Crystal record: TiFe3Tl2 (P4/mmm)

This crystal was built from TiFe3Al2 (P4/mmm) by replacing Al by Tl.

Method
Structure relaxed by PBEsol in the program GPAW. Relaxed separately: the machine-learned potential PET-OMat-S.

Computing times, on virtual CPUs of a shared Intel Xeon server
Method | k-points | One run
PBEsol (GPAW) | 13×13×5 | 91 s on 6 CPUs
r2SCAN (VASP) | 13×13×5 | not given
r2SCAN-L (VASP) | 13×13×5 | not given
HSE06 (VASP) | 10×10×4 | not given
PET-OMat-S | n/a | under 1 s on 1 CPU
PBEsol+DMFT (w2dynamics) | 14×14×4 | not given
One run is the wall time to compute the 6-atom cell from scratch, at fixed geometry with those k-points, plus any analysis of its bands, orbitals and charges, which differs between methods. HSE06 (VASP) takes its exact exchange from every second k-point along each axis. DMFT's k-points and times are for primitive cells, which can have fewer atoms, and one run covers its bands and all the iterations of its loop.

A machine-learned potential finds that this structure, once disturbed, distorts and gains at least 19 meV per atom. The density of states is a broadened average over interpolated bands, and can be 20% or more from the value at the Fermi level itself. Bulk TiFe3Tl2 was computed with parallel spins. At its relaxed geometry under PBEsol, the lower of two antiparallel starts ends about 20 meV per magnetic atom higher, and no other order was tried.

Properties
Property | PBEsol | PET-OMat-S
Formation energy (eV/atom) | 0.256 | 0.323
Spin moment per atom (μB) | 0.98 | n/a
Volume per atom (Å³) | 15.50 | 16.69
Bulk modulus (GPa) | n/a | 69
Density of states at E_F (states/eV per atom) | 0.83 | n/a

It has no band gap in PBEsol, and the states at the Fermi level are mainly Fe d. Dynamical mean-field theory (PBEsol+DMFT in w2dynamics; U = 6.6 eV and J = 0.82 eV on Fe d; U = 3.7 eV and J = 0.57 eV on Ti d) describes the paramagnet at 600 K. Such results depend on U and J. The paramagnet is a metal whose carriers scatter strongly off the large moments of Fe, so no mass enhancement is given. It has unscreened d moments of up to 2.2 μB.

Stability
At 0 K, PET-OMat-S finds it unstable, with imaginary vibration in a supercell of 24 atoms (down to 75i cm⁻¹). In PBEsol it is unstable against its elements.

Structure
data_TiFe3Tl2
_symmetry_space_group_name_H-M 'P4/mmm'
_symmetry_Int_Tables_number 123
_cell_length_a 3.172
_cell_length_b 3.172
_cell_length_c 9.244
_cell_angle_alpha 90
_cell_angle_beta 90
_cell_angle_gamma 90
loop_
_atom_site_label
_atom_site_fract_x
_atom_site_fract_y
_atom_site_fract_z
Tl1 0 0 0.3173
Ti1 0 0 0
Fe1 0.5 0.5 0.5
Fe2 0.5 0.5 0.133